Relaxed structures: HfSiC2

Biaxial strain was applied to HfSiC2 in the (0001) plane. Positive strain is tensile. Indices refer to the conventional cell of the ordered crystal (P3m1). The atoms and the rest of the lattice relaxed, so that the only stress is the imposed one.

HfSiC2 (P3m1), -3% biaxial strain in the (0001) plane, relaxed in PBE (VASP):
{"group": "P3m1", "cell": {"a": 3.215, "c": 16.952}, "sites": [["C", "1a", 0, 0, 0.2811], ["C", "1a", 0, 0, 0.9855], ["C", "1b", "1/3", "2/3", 0.1336], ["C", "1b", "1/3", "2/3", 0.6134], ["C", "1c", "2/3", "1/3", 0.4282], ["C", "1c", "2/3", "1/3", 0.7989], ["Hf", "1a", 0, 0, 0.8535], ["Hf", "1b", "1/3", "2/3", 0.4846], ["Hf", "1c", "2/3", "1/3", 0.6698], ["Si", "1a", 0, 0, 0.1683], ["Si", "1b", "1/3", "2/3", 0.0199], ["Si", "1c", "2/3", "1/3", 0.317]]}

HfSiC2 (P3m1), -1.5% biaxial strain in the (0001) plane, relaxed in PBE (VASP):
{"group": "P3m1", "cell": {"a": 3.265, "c": 16.83}, "sites": [["C", "1a", 0, 0, 0.2817], ["C", "1a", 0, 0, 0.9849], ["C", "1b", "1/3", "2/3", 0.1336], ["C", "1b", "1/3", "2/3", 0.6141], ["C", "1c", "2/3", "1/3", 0.4297], ["C", "1c", "2/3", "1/3", 0.7991], ["Hf", "1a", 0, 0, 0.8521], ["Hf", "1b", "1/3", "2/3", 0.4845], ["Hf", "1c", "2/3", "1/3", 0.6691], ["Si", "1a", 0, 0, 0.1682], ["Si", "1b", "1/3", "2/3", 0.0191], ["Si", "1c", "2/3", "1/3", 0.3177]]}

HfSiC2 (P3m1), +1.5% biaxial strain in the (0001) plane, relaxed in PBE (VASP):
{"group": "P3m1", "cell": {"a": 3.364, "c": 16.576}, "sites": [["C", "1a", 0, 0, 0.2829], ["C", "1a", 0, 0, 0.9834], ["C", "1b", "1/3", "2/3", 0.1335], ["C", "1b", "1/3", "2/3", 0.6156], ["C", "1c", "2/3", "1/3", 0.4332], ["C", "1c", "2/3", "1/3", 0.7994], ["Hf", "1a", 0, 0, 0.8491], ["Hf", "1b", "1/3", "2/3", 0.4844], ["Hf", "1c", "2/3", "1/3", 0.6675], ["Si", "1a", 0, 0, 0.1679], ["Si", "1b", "1/3", "2/3", 0.0175], ["Si", "1c", "2/3", "1/3", 0.3194]]}

HfSiC2 (P3m1), +3% biaxial strain in the (0001) plane, relaxed in PBE (VASP):
{"group": "P3m1", "cell": {"a": 3.414, "c": 16.442}, "sites": [["C", "1a", 0, 0, 0.2836], ["C", "1a", 0, 0, 0.9826], ["C", "1b", "1/3", "2/3", 0.1334], ["C", "1b", "1/3", "2/3", 0.6164], ["C", "1c", "2/3", "1/3", 0.4352], ["C", "1c", "2/3", "1/3", 0.7995], ["Hf", "1a", 0, 0, 0.8475], ["Hf", "1b", "1/3", "2/3", 0.4844], ["Hf", "1c", "2/3", "1/3", 0.6665], ["Si", "1a", 0, 0, 0.1678], ["Si", "1b", "1/3", "2/3", 0.0166], ["Si", "1c", "2/3", "1/3", 0.3204]]}

HfSiC2 (P3m1), +3% biaxial strain in the (0001) plane, other dimensions held, relaxed in PBE (VASP):
{"group": "P3m1", "cell": {"a": 3.414, "c": 16.705}, "sites": [["C", "1a", 0, 0, 0.2833], ["C", "1a", 0, 0, 0.9824], ["C", "1b", "1/3", "2/3", 0.1333], ["C", "1b", "1/3", "2/3", 0.616], ["C", "1c", "2/3", "1/3", 0.4344], ["C", "1c", "2/3", "1/3", 0.7991], ["Hf", "1a", 0, 0, 0.848], ["Hf", "1b", "1/3", "2/3", 0.4846], ["Hf", "1c", "2/3", "1/3", 0.6668], ["Si", "1a", 0, 0, 0.1683], ["Si", "1b", "1/3", "2/3", 0.0172], ["Si", "1c", "2/3", "1/3", 0.3204]]}
